Relaxed structures: Mn2As

Films of Mn2As with (110) faces were cut to different thicknesses. Each has the bulk's composition, and bare surfaces. The in-plane lattice was held at the bulk's, and all atoms relaxed.

Mn2As (F-43m), spin-polarized, relaxed in PBEsol (doubtful):
{"group": "F-43m", "cell": {"a": 5.461}, "sites": [["As", "4b", 0, 0, 0.5], ["Mn", "4a", 0, 0, 0], ["Mn", "4c", 0.25, 0.25, 0.25]]}

Mn2As (F-43m), spin-polarized, relaxed in r2SCAN (doubtful):
{"group": "F-43m", "cell": {"a": 5.679}, "sites": [["As", "4b", 0, 0, 0.5], ["Mn", "4a", 0, 0, 0], ["Mn", "4c", 0.25, 0.25, 0.25]]}

The (110) surface of Mn2As (F-43m), 3.9 Å film, spin-polarized, relaxed in PBEsol (doubtful):
6
Lattice="5.4606 0 0 0 3.8613 0 0 0 14.9314" pbc="T T F"
As 0.061 1.931 6.369
Mn 4.04 0 6.516
Mn 2.725 1.931 6.664
Mn 5.455 0 8.268
Mn 1.309 1.931 8.416
As 2.792 0 8.562

The (110) surface of Mn2As (F-43m), 5.8 Å film, spin-polarized, relaxed in PBEsol (doubtful):
9
Lattice="5.4606 0 0 0 3.8613 0 0 0 16.8628" pbc="T T F"
As 0.091 1.931 6.326
Mn 4.098 0 6.53
Mn 2.726 1.931 6.55
As 2.672 0 8.431
Mn 5.396 0 8.431
Mn 1.31 1.931 8.431
Mn 4.098 0 10.333
Mn 2.726 1.931 10.313
As 0.091 1.931 10.536

The (110) surface of Mn2As (F-43m), 7.7 Å film, spin-polarized, relaxed in PBEsol (doubtful):
12
Lattice="5.4606 0 0 0 3.8613 0 0 0 18.7943" pbc="T T F"
As 0.094 1.931 6.353
Mn 4.087 0 6.528
Mn 2.749 1.931 6.57
As 2.696 0 8.436
Mn 5.414 0 8.375
Mn 1.341 1.931 8.427
Mn 4.071 0 10.367
Mn 2.684 1.931 10.42
As 5.426 1.931 10.358
Mn 0.019 0 12.224
Mn 1.357 1.931 12.267
As 2.825 0 12.441

The (110) surface of Mn2As (F-43m), 9.7 Å film, spin-polarized, relaxed in PBEsol (doubtful):
15
Lattice="5.4606 0 0 0 3.8613 0 0 0 20.7257" pbc="T T F"
As 0.111 1.931 6.345
Mn 4.115 0 6.537
Mn 2.761 1.931 6.552
As 2.7 0 8.423
Mn 5.418 0 8.38
Mn 1.341 1.931 8.432
Mn 4.056 0 10.363
Mn 2.678 1.931 10.363
As 5.422 1.931 10.363
As 2.7 0 12.303
Mn 5.418 0 12.346
Mn 1.341 1.931 12.294
Mn 4.115 0 14.189
Mn 2.761 1.931 14.174
As 0.111 1.931 14.38
